FePt5 (Cmmm)

The starting structure is a calculated one from the Open Quantum Materials Database.

We optimised the atoms and lattice with plane-wave r2SCAN in our DFT code, keeping the symmetry. We then ran BLYP+SOC (VASP) on the result. For comparison we relaxed it with the hybrid HSE06 (our DFT code) and PBEsol (our DFT code).

Computing times, on virtual CPUs of a shared AMD EPYC server
Method | k-points | One run
r2SCAN (our DFT code) | 9×9×9 | 2.3 min on 1 CPU
r2SCAN (VASP) | 9×9×9 | not given
PBEsol (our DFT code) | 9×9×9 | 76 s on 1 CPU
BLYP+SOC (VASP) | 9×9×9 | not given
r2SCAN+rVV10 (our DFT code) | 9×9×9 | 92 s on 2 CPUs
HISS (our DFT code) | 7×7×7 | 2.8 min on 8 CPUs
HSE06 (our DFT code) | 7×7×7 | 57 s on 8 CPUs
One run is the wall time to compute the 6-atom cell from scratch, at fixed geometry with those k-points, plus any analysis of its bands, orbitals and charges, which differs between methods.

r2SCAN tends to overstate a metal's moments. HSE06 tends to make a metal's bands too wide and its moments too large, so a GGA is often nearer to measurement. The density of states is a broadened average over interpolated bands, and can be 20% or more from the value at the Fermi level itself. Bulk FePt5 was computed with parallel spins. At its relaxed geometry under PBEsol, the lower of two antiparallel starts ends within 15 meV per magnetic atom, so the true order is left open.

Property | Method and value
Formation energy (eV/atom) | r2SCAN gives −0.225, HSE06 gives −0.356, PBEsol gives −0.145
Spin moment per atom (μB) | r2SCAN gives 0.86, HSE06 gives 0.97, PBEsol gives 0.76, BLYP+SOC gives 0.73
Volume per atom (Å³) | r2SCAN gives 14.89, HSE06 gives 14.87, PBEsol gives 14.57
Bulk modulus (GPa) | PBEsol gives 268
Density of states at E_F (states/eV per atom) | r2SCAN gives 0.73, HSE06 gives 0.37, PBEsol gives 0.98, BLYP+SOC gives 1.05
Shear modulus (GPa) | PBEsol gives 95
Debye temperature from elasticity (K) | PBEsol gives 301

It has no band gap in r2SCAN, and the states at the Fermi level are mainly Pt d. It has none in HISS or HSE06 either. The machine-learned potential PET-OMat-S disagrees on the bulk modulus, giving 175 GPa.

At 0 K, r2SCAN finds no imaginary vibration at the zone centre.

Orthorhombic, Cmmm (No. 65), with a = 3.889 Å, b = 11.686 Å, c = 3.932 Å
Fe 2a (0, 0, 0)
Pt 2c (0, 1/2, 1/2), 4i (0, 0.3405, 0), 4j (0, 0.1644, 1/2)